Relaxed structures: Al2PAs

One point defect at a time was put into Al2PAs: Al vacancy (next to 1 As and 3 P); P-on-Al antisite (next to 1 As and 3 P); Al vacancy (next to 3 As and 1 P). The perfect cell has 28 atoms. Its lattice was held, and the atoms relaxed.

A neutral Al vacancy (next to 1 As and 3 P) in Al2PAs (R3m), 28-atom cell, spin-polarized, relaxed in PBEsol (VASP):
{"group": "R3", "cell": {"a": 10.428, "c": 19.315}, "sites": [["Al", "3a", 0, 0, 0.4954], ["Al", "9b", 0.0454, 0.2402, 0.6696], ["Al", "9b", 0.0467, 0.2353, 0.1598], ["Al", "9b", 0.1419, 0.7168, 0.0034], ["Al", "9b", 0.1484, 0.7125, 0.4995], ["As", "3a", 0, 0, 0.8907], ["As", "9b", 0.047, 0.2383, 0.5411], ["As", "9b", 0.1423, 0.7135, 0.8755], ["P", "3a", 0, 0, 0.3734], ["P", "9b", 0.0465, 0.2338, 0.0382], ["P", "9b", 0.1428, 0.7115, 0.3755]]}

A neutral P-on-Al antisite (next to 1 As and 3 P) in Al2PAs (R3m), 28-atom cell, relaxed in PBEsol (VASP):
{"group": "R3", "cell": {"a": 10.428, "c": 19.315}, "sites": [["Al", "3a", 0, 0, 0.4967], ["Al", "9b", 0.0452, 0.2363, 0.6693], ["Al", "9b", 0.0474, 0.2382, 0.1631], ["Al", "9b", 0.1413, 0.7149, 0.4983], ["Al", "9b", 0.1418, 0.7114, 0.0023], ["As", "3a", 0, 0, 0.8762], ["As", "9b", 0.0464, 0.2371, 0.5421], ["As", "9b", 0.1435, 0.7137, 0.8751], ["P", "3a", 0, 0, 0.0038], ["P", "3a", 0, 0, 0.3744], ["P", "9b", 0.05, 0.2456, 0.0406], ["P", "9b", 0.1423, 0.712, 0.3755]]}

A neutral Al vacancy (next to 3 As and 1 P) in Al2PAs (R3m), 28-atom cell, spin-polarized, relaxed in PBEsol (VASP):
{"group": "R3", "cell": {"a": 10.428, "c": 19.315}, "sites": [["Al", "3a", 0, 0, 0.2895], ["Al", "9b", 0.0466, 0.2352, 0.953], ["Al", "9b", 0.0544, 0.248, 0.4501], ["Al", "9b", 0.1441, 0.7251, 0.7842], ["Al", "9b", 0.1444, 0.714, 0.2898], ["As", "3a", 0, 0, 0.1616], ["As", "9b", 0.0391, 0.2047, 0.825], ["As", "9b", 0.1449, 0.719, 0.1612], ["P", "3a", 0, 0, 0.6615], ["P", "9b", 0.0462, 0.2386, 0.3268], ["P", "9b", 0.1425, 0.7143, 0.6613]]}
